Relaxed structures: Hf5C4N

In Hf5C4N, every C atom was replaced by B, O or Si. Each began in the structure of Hf5C4N, and the atoms and the lattice relaxed within its symmetry.

Hf5B4N (R-3m), relaxed in PBEsol (VASP):
{"group": "R-3m", "cell": {"a": 3.32, "c": 41.408}, "sites": [["B", "6c", 0, 0, 0.1017], ["B", "6c", 0, 0, 0.2989], ["Hf", "3a", 0, 0, 0], ["Hf", "6c", 0, 0, 0.1975], ["Hf", "6c", 0, 0, 0.4022], ["N", "3b", 0, 0, 0.5]]}

Hf5O4N (R-3m), unstable to distortion according to a learned potential, relaxed in PBEsol (VASP):
{"group": "R-3m", "cell": {"a": 3.033, "c": 43.151}, "sites": [["Hf", "3a", 0, 0, 0], ["Hf", "6c", 0, 0, 0.1964], ["Hf", "6c", 0, 0, 0.4021], ["N", "3b", 0, 0, 0.5], ["O", "6c", 0, 0, 0.1038], ["O", "6c", 0, 0, 0.2991]]}

Hf5Si4N (R-3m), relaxed in PBEsol (VASP):
{"group": "R-3m", "cell": {"a": 3.536, "c": 46.935}, "sites": [["Hf", "3a", 0, 0, 0], ["Hf", "6c", 0, 0, 0.1914], ["Hf", "6c", 0, 0, 0.4034], ["N", "3b", 0, 0, 0.5], ["Si", "6c", 0, 0, 0.1052], ["Si", "6c", 0, 0, 0.2983]]}

Hf5O4N (R-3m), held on the lattice of Hf5C4N, relaxed in r2SCAN (VASP):
{"group": "R-3m", "cell": {"a": 3.265, "c": 39.895}, "sites": [["Hf", "3a", 0, 0, 0], ["Hf", "6c", 0, 0, 0.1966], ["Hf", "6c", 0, 0, 0.3993], ["N", "3b", 0, 0, 0.5], ["O", "6c", 0, 0, 0.1037], ["O", "6c", 0, 0, 0.3054]]}

Hf5O4N (R-3m), held on the lattice of Hf5C4N, relaxed in PBEsol (VASP):
{"group": "R-3m", "cell": {"a": 3.246, "c": 39.652}, "sites": [["Hf", "3a", 0, 0, 0], ["Hf", "6c", 0, 0, 0.1973], ["Hf", "6c", 0, 0, 0.3993], ["N", "3b", 0, 0, 0.5], ["O", "6c", 0, 0, 0.1016], ["O", "6c", 0, 0, 0.3023]]}
